Relaxed structures: SnSe

Biaxial strain was applied to a sheet of SnSe in its plane. Positive strain is tensile. Only the atoms relaxed in the strained cells.

A sheet of SnSe, -2% biaxial strain in its plane, relaxed in PBEsol (GPAW):
4
Lattice="4.1453 0 0 0 4.1523 0 0 0 16.038" pbc="T T F"
Sn 1.036 3.884 6.634
Se 3.109 1.809 6.707
Se 1.036 3.885 9.331
Sn 3.109 1.808 9.404

A sheet of SnSe, -1% biaxial strain in its plane, relaxed in PBEsol (GPAW):
4
Lattice="4.1876 0 0 0 4.1946 0 0 0 16.038" pbc="T T F"
Se 3.141 1.831 6.696
Sn 1.047 3.92 6.652
Se 1.047 3.928 9.342
Sn 3.141 1.823 9.386

A sheet of SnSe, +1% biaxial strain in its plane, relaxed in PBEsol (GPAW):
4
Lattice="4.2722 0 0 0 4.2794 0 0 0 16.038" pbc="T T F"
Se 3.204 1.936 6.69
Sn 1.068 3.931 6.67
Se 1.068 4.076 9.348
Sn 3.204 1.791 9.368
